Relaxed structures: ZrTi2MoN4

Biaxial strain was applied to ZrTi2MoN4 in the (10-10) plane. Positive strain is tensile. The atoms and the rest of the lattice relaxed, so that the only stress is the imposed one.

ZrTi2MoN4 (R3m), +1.2% biaxial strain in the (10-10) plane, relaxed in PBEsol (VASP):
{"group": "Cm", "cell": {"a": 5.222, "b": 3.086, "c": 10.241, "beta": 99.41}, "sites": [["Mo", "2a", 0.2469, 0, 0.7414], ["N", "2a", 0.1227, 0.5, 0.8658], ["N", "2a", 0.1262, 0, 0.3798], ["N", "2a", 0.3695, 0.5, 0.6133], ["N", "2a", 0.3818, 0, 0.14], ["Ti", "2a", 0.2537, 0.5, 0.2575], ["Ti", "2a", 0.4963, 0, 0.4982], ["Zr", "2a", 0.003, 0, 0.004]]}

ZrTi2MoN4 (R3m), +2.4% biaxial strain in the (10-10) plane, relaxed in PBEsol (VASP):
{"group": "Cm", "cell": {"a": 5.17, "b": 3.122, "c": 10.346, "beta": 98.88}, "sites": [["Mo", "2a", 0.2465, 0, 0.7413], ["N", "2a", 0.1233, 0.5, 0.8657], ["N", "2a", 0.1258, 0, 0.3798], ["N", "2a", 0.3679, 0.5, 0.6133], ["N", "2a", 0.3835, 0, 0.1401], ["Ti", "2a", 0.2549, 0.5, 0.2573], ["Ti", "2a", 0.4936, 0, 0.4985], ["Zr", "2a", 0.0045, 0, 0.0042]]}

ZrTi2MoN4 (R3m), +3.6% biaxial strain in the (10-10) plane, relaxed in PBEsol (VASP):
{"group": "Cm", "cell": {"a": 5.122, "b": 3.159, "c": 10.454, "beta": 98.41}, "sites": [["Mo", "2a", 0.2458, 0, 0.7411], ["N", "2a", 0.1238, 0.5, 0.8654], ["N", "2a", 0.1255, 0, 0.3798], ["N", "2a", 0.3662, 0.5, 0.6133], ["N", "2a", 0.3853, 0, 0.1402], ["Ti", "2a", 0.2561, 0.5, 0.2569], ["Ti", "2a", 0.4913, 0, 0.4989], ["Zr", "2a", 0.006, 0, 0.0043]]}
